Relaxed structures: LiFeF4

A uniaxial stress strained LiFeF4 along [100]. Positive strain is tensile. Indices refer to the conventional cell of the ordered crystal (Cmmm). The atoms and the rest of the lattice relaxed, so that the only stress is the imposed one.

LiFeF4 (Cmmm), spin-polarized, relaxed in HSE06:
{"group": "Cmmm", "cell": {"a": 6.395, "b": 6.795, "c": 3.06}, "sites": [["F", "4h", 0.2068, 0, 0.5], ["F", "4i", 0, 0.3142, 0], ["Fe", "2c", 0, 0.5, 0.5], ["Li", "2a", 0, 0, 0]]}

LiFeF4 (Cmmm), spin-polarized, relaxed in PBEsol:
{"group": "Cmmm", "cell": {"a": 6.367, "b": 6.706, "c": 3.067}, "sites": [["F", "4h", 0.2066, 0, 0.5], ["F", "4i", 0, 0.3116, 0], ["Fe", "2c", 0, 0.5, 0.5], ["Li", "2a", 0, 0, 0]]}

LiFeF4 (Cmmm), spin-polarized, relaxed in r2SCAN:
{"group": "Cmmm", "cell": {"a": 6.371, "b": 6.629, "c": 3.062}, "sites": [["F", "4h", 0.206, 0, 0.5], ["F", "4i", 0, 0.3093, 0], ["Fe", "2c", 0, 0.5, 0.5], ["Li", "2a", 0, 0, 0]]}

LiFeF4 (Cmmm), spin-polarized, relaxed in r2SCAN+rVV10:
{"group": "Cmmm", "cell": {"a": 6.344, "b": 6.552, "c": 3.056}, "sites": [["F", "4h", 0.2053, 0, 0.5], ["F", "4i", 0, 0.3073, 0], ["Fe", "2c", 0, 0.5, 0.5], ["Li", "2a", 0, 0, 0]]}

LiFeF4 (Cmmm), spin-polarized, relaxed in r2SCANh:
{"group": "Cmmm", "cell": {"a": 6.358, "b": 6.615, "c": 3.053}, "sites": [["F", "4h", 0.2061, 0, 0.5], ["F", "4i", 0, 0.3097, 0], ["Fe", "2c", 0, 0.5, 0.5], ["Li", "2a", 0, 0, 0]]}

LiFeF4 (Cmmm), -0.8% uniaxial strain along [100], spin-polarized, relaxed in HSE06:
{"group": "Cmmm", "cell": {"a": 6.344, "b": 6.812, "c": 3.063}, "sites": [["F", "4h", 0.2051, 0, 0.5], ["F", "4i", 0, 0.3148, 0], ["Fe", "2c", 0, 0.5, 0.5], ["Li", "2a", 0, 0, 0]]}

LiFeF4 (Cmmm), -0.8% uniaxial strain along [100], spin-polarized, relaxed in PBEsol:
{"group": "Cmmm", "cell": {"a": 6.316, "b": 6.715, "c": 3.071}, "sites": [["F", "4h", 0.205, 0, 0.5], ["F", "4i", 0, 0.312, 0], ["Fe", "2c", 0, 0.5, 0.5], ["Li", "2a", 0, 0, 0]]}

LiFeF4 (Cmmm), -0.8% uniaxial strain along [100], spin-polarized, relaxed in r2SCAN:
{"group": "Cmmm", "cell": {"a": 6.32, "b": 6.636, "c": 3.066}, "sites": [["F", "4h", 0.2045, 0, 0.5], ["F", "4i", 0, 0.3096, 0], ["Fe", "2c", 0, 0.5, 0.5], ["Li", "2a", 0, 0, 0]]}

LiFeF4 (Cmmm), -0.8% uniaxial strain along [100], spin-polarized, relaxed in r2SCAN+rVV10:
{"group": "Cmmm", "cell": {"a": 6.293, "b": 6.558, "c": 3.06}, "sites": [["F", "4h", 0.2037, 0, 0.5], ["F", "4i", 0, 0.3077, 0], ["Fe", "2c", 0, 0.5, 0.5], ["Li", "2a", 0, 0, 0]]}

LiFeF4 (Cmmm), -0.8% uniaxial strain along [100], spin-polarized, relaxed in r2SCANh:
{"group": "Cmmm", "cell": {"a": 6.307, "b": 6.623, "c": 3.056}, "sites": [["F", "4h", 0.2045, 0, 0.5], ["F", "4i", 0, 0.31, 0], ["Fe", "2c", 0, 0.5, 0.5], ["Li", "2a", 0, 0, 0]]}

LiFeF4 (Cmmm), +0.8% uniaxial strain along [100], spin-polarized, relaxed in HSE06:
{"group": "Cmmm", "cell": {"a": 6.447, "b": 6.777, "c": 3.058}, "sites": [["F", "4h", 0.2084, 0, 0.5], ["F", "4i", 0, 0.3136, 0], ["Fe", "2c", 0, 0.5, 0.5], ["Li", "2a", 0, 0, 0]]}

LiFeF4 (Cmmm), +0.8% uniaxial strain along [100], spin-polarized, relaxed in PBEsol:
{"group": "Cmmm", "cell": {"a": 6.418, "b": 6.694, "c": 3.064}, "sites": [["F", "4h", 0.2083, 0, 0.5], ["F", "4i", 0, 0.3111, 0], ["Fe", "2c", 0, 0.5, 0.5], ["Li", "2a", 0, 0, 0]]}

LiFeF4 (Cmmm), +0.8% uniaxial strain along [100], spin-polarized, relaxed in r2SCAN:
{"group": "Cmmm", "cell": {"a": 6.422, "b": 6.619, "c": 3.059}, "sites": [["F", "4h", 0.2077, 0, 0.5], ["F", "4i", 0, 0.3089, 0], ["Fe", "2c", 0, 0.5, 0.5], ["Li", "2a", 0, 0, 0]]}

LiFeF4 (Cmmm), +0.8% uniaxial strain along [100], spin-polarized, relaxed in r2SCAN+rVV10:
{"group": "Cmmm", "cell": {"a": 6.395, "b": 6.546, "c": 3.052}, "sites": [["F", "4h", 0.2069, 0, 0.5], ["F", "4i", 0, 0.307, 0], ["Fe", "2c", 0, 0.5, 0.5], ["Li", "2a", 0, 0, 0]]}

LiFeF4 (Cmmm), +0.8% uniaxial strain along [100], spin-polarized, relaxed in r2SCANh:
{"group": "Cmmm", "cell": {"a": 6.409, "b": 6.605, "c": 3.05}, "sites": [["F", "4h", 0.2077, 0, 0.5], ["F", "4i", 0, 0.3093, 0], ["Fe", "2c", 0, 0.5, 0.5], ["Li", "2a", 0, 0, 0]]}

LiFeF4 (Cmmm), +1.6% uniaxial strain along [100], spin-polarized, relaxed in HSE06:
{"group": "Cmmm", "cell": {"a": 6.498, "b": 6.758, "c": 3.057}, "sites": [["F", "4h", 0.2102, 0, 0.5], ["F", "4i", 0, 0.3131, 0], ["Fe", "2c", 0, 0.5, 0.5], ["Li", "2a", 0, 0, 0]]}

LiFeF4 (Cmmm), +1.6% uniaxial strain along [100], spin-polarized, relaxed in PBEsol:
{"group": "Cmmm", "cell": {"a": 6.469, "b": 6.683, "c": 3.061}, "sites": [["F", "4h", 0.21, 0, 0.5], ["F", "4i", 0, 0.3106, 0], ["Fe", "2c", 0, 0.5, 0.5], ["Li", "2a", 0, 0, 0]]}

LiFeF4 (Cmmm), +1.6% uniaxial strain along [100], spin-polarized, relaxed in r2SCAN:
{"group": "Cmmm", "cell": {"a": 6.473, "b": 6.609, "c": 3.056}, "sites": [["F", "4h", 0.2093, 0, 0.5], ["F", "4i", 0, 0.3085, 0], ["Fe", "2c", 0, 0.5, 0.5], ["Li", "2a", 0, 0, 0]]}

LiFeF4 (Cmmm), +1.6% uniaxial strain along [100], spin-polarized, relaxed in r2SCAN+rVV10:
{"group": "Cmmm", "cell": {"a": 6.445, "b": 6.538, "c": 3.049}, "sites": [["F", "4h", 0.2085, 0, 0.5], ["F", "4i", 0, 0.3067, 0], ["Fe", "2c", 0, 0.5, 0.5], ["Li", "2a", 0, 0, 0]]}

LiFeF4 (Cmmm), +1.6% uniaxial strain along [100], spin-polarized, relaxed in r2SCANh:
{"group": "Cmmm", "cell": {"a": 6.46, "b": 6.595, "c": 3.047}, "sites": [["F", "4h", 0.2094, 0, 0.5], ["F", "4i", 0, 0.3089, 0], ["Fe", "2c", 0, 0.5, 0.5], ["Li", "2a", 0, 0, 0]]}

LiFeF4 (Cmmm), +1.6% uniaxial strain along [100], other dimensions held, spin-polarized, relaxed in HSE06:
{"group": "Cmmm", "cell": {"a": 6.498, "b": 6.797, "c": 3.06}, "sites": [["F", "4h", 0.21, 0, 0.5], ["F", "4i", 0, 0.3142, 0], ["Fe", "2c", 0, 0.5, 0.5], ["Li", "2a", 0, 0, 0]]}

LiFeF4 (Cmmm), +1.6% uniaxial strain along [100], other dimensions held, spin-polarized, relaxed in PBEsol:
{"group": "Cmmm", "cell": {"a": 6.469, "b": 6.706, "c": 3.067}, "sites": [["F", "4h", 0.2099, 0, 0.5], ["F", "4i", 0, 0.3114, 0], ["Fe", "2c", 0, 0.5, 0.5], ["Li", "2a", 0, 0, 0]]}

LiFeF4 (Cmmm), +1.6% uniaxial strain along [100], other dimensions held, spin-polarized, relaxed in r2SCAN:
{"group": "Cmmm", "cell": {"a": 6.473, "b": 6.629, "c": 3.062}, "sites": [["F", "4h", 0.2093, 0, 0.5], ["F", "4i", 0, 0.3091, 0], ["Fe", "2c", 0, 0.5, 0.5], ["Li", "2a", 0, 0, 0]]}

LiFeF4 (Cmmm), +1.6% uniaxial strain along [100], other dimensions held, spin-polarized, relaxed in r2SCAN+rVV10:
{"group": "Cmmm", "cell": {"a": 6.445, "b": 6.552, "c": 3.056}, "sites": [["F", "4h", 0.2085, 0, 0.5], ["F", "4i", 0, 0.3072, 0], ["Fe", "2c", 0, 0.5, 0.5], ["Li", "2a", 0, 0, 0]]}

LiFeF4 (Cmmm), +1.6% uniaxial strain along [100], other dimensions held, spin-polarized, relaxed in r2SCANh:
{"group": "Cmmm", "cell": {"a": 6.46, "b": 6.615, "c": 3.053}, "sites": [["F", "4h", 0.2093, 0, 0.5], ["F", "4i", 0, 0.3095, 0], ["Fe", "2c", 0, 0.5, 0.5], ["Li", "2a", 0, 0, 0]]}
